Relaxed structures: Pd

The outermost plane of Pd on both faces of a (110) film of Pd was replaced by Cu, Ag or Pt. The film has 6 atoms in its cell. They relaxed, at the in-plane lattice that an earlier step gave it.

A (110) film of Pd, about 8 Å thick, relaxed in PBE (VASP):
6
Lattice="2.7889 0 0 0 3.9441 0 0 0 19.9671" pbc="T T F"
Pd 1.394 1.972 6.592
Pd 0 0 7.852
Pd 1.394 1.972 9.297
Pd 0 0 10.67
Pd 1.394 1.972 12.115
Pd 0 0 13.375

A (110) film of Pd, about 8 Å thick, with Cu for the outermost Pd, relaxed in PBE (VASP):
6
Lattice="2.7889 0 0 0 3.9441 0 0 0 19.81" pbc="T T F"
Cu 1.394 1.972 6.671
Pd 0 0 7.718
Pd 1.394 1.972 9.222
Pd 0 0 10.588
Pd 1.394 1.972 12.092
Cu 0 0 13.139

A (110) film of Pd, about 8 Å thick, with Ag for the outermost Pd, relaxed in PBE (VASP):
6
Lattice="2.7889 0 0 0 3.9441 0 0 0 19.81" pbc="T T F"
Ag 1.394 1.972 6.338
Pd 0 0 7.799
Pd 1.394 1.972 9.187
Pd 0 0 10.623
Pd 1.394 1.972 12.012
Ag 0 0 13.472

A (110) film of Pd, about 8 Å thick, with Pt for the outermost Pd, relaxed in PBE (VASP):
6
Lattice="2.7889 0 0 0 3.9441 0 0 0 19.81" pbc="T T F"
Pt 1.394 1.972 6.54
Pd 0 0 7.717
Pd 1.394 1.972 9.231
Pd 0 0 10.579
Pd 1.394 1.972 12.093
Pt 0 0 13.27
